Monoclinic RhRu4Ni3 from first principles

RhRu4Ni3 was modelled from RhCo4Ni3 (P2/m; itself made from Co by substitution) by replacing Co by Ru.

How was it computed?
r2SCAN: meta-GGA DFT (our DFT code), gave the structure
HSE06: hybrid DFT (our DFT code), relaxed for itself
PET-OMat-S: machine-learned potential, relaxed for itself

Computing times, on virtual CPUs of a shared AMD EPYC server
Method | k-points | One run
r2SCAN (our DFT code) | 9×15×5 | 2.3 min on 1 CPU
r2SCAN (VASP) | 9×15×5 | not given
r2SCAN+rVV10 (our DFT code) | 9×15×5 | 82 s on 1 CPU
TASK (VASP) | 9×15×5 | not given
HSE06 (our DFT code) | 7×12×4 | 72 s on 6 CPUs
PET-OMat-S | n/a | under 1 s on 1 CPU
PBEsol+DMFT (w2dynamics) | 14×8×4 | not given
One run is the wall time to compute the 8-atom cell from scratch, at fixed geometry with those k-points, plus any analysis of its bands, orbitals and charges, which differs between methods. DMFT's k-points and times are for primitive cells, which can have fewer atoms, and one run covers its bands and all the iterations of its loop.

The properties listed below are for a state with no moment on Ni. HSE06 tends to make a metal's bands too wide and its moments too large, so a GGA is often nearer to measurement. The density of states is a broadened average over interpolated bands, and can be 20% or more from the value at the Fermi level itself.

Where are the atoms?
data_RhRu4Ni3
_symmetry_space_group_name_H-M 'P2/m'
_symmetry_Int_Tables_number 10
_cell_length_a 4.498
_cell_length_b 2.629
_cell_length_c 8.627
_cell_angle_alpha 90
_cell_angle_beta 99.33
_cell_angle_gamma 90
loop_
_atom_site_label
_atom_site_fract_x
_atom_site_fract_y
_atom_site_fract_z
Ru1 0.2546 0 0.2495
Ru2 0.5 0.5 0.5
Ru3 0 0 0.5
Ni1 0.247 0.5 0.7476
Ni2 0.5 0 0
Rh1 0 0.5 0

What is known of its stability?
At 0 K, PET-OMat-S finds no imaginary vibration in a supercell of 64 atoms. In r2SCAN it is unstable against its elements.

What does the calculation predict?
Formation energy (eV/atom): r2SCAN gives 0.172, HSE06 gives 0.256, PET-OMat-S gives 0.145
Volume per atom (Å³): r2SCAN gives 12.59, HSE06 gives 12.41, PET-OMat-S gives 12.88
Bulk modulus (GPa): PET-OMat-S gives 246
Density of states at E_F (states/eV per atom): r2SCAN gives 1.28, HSE06 gives 0.82

It has no band gap in r2SCAN, and the states at the Fermi level are mainly Ru d and Ni d. It has none in HSE06 either. The hybrid HISS in our DFT code has no result, as it relaxes the parent to another structure. Dynamical mean-field theory (PBEsol+DMFT in w2dynamics; U = 8.5 eV and J = 0.93 eV on Ni d; U = 4.5 eV and J = 0.67 eV on Rh d; U = 4.7 eV and J = 0.62 eV on Ru d) describes the paramagnet at 600 K. Such results depend on U and J. The paramagnet is a Fermi liquid. It has a mass enhancement of 1.4 and no large unscreened d moment.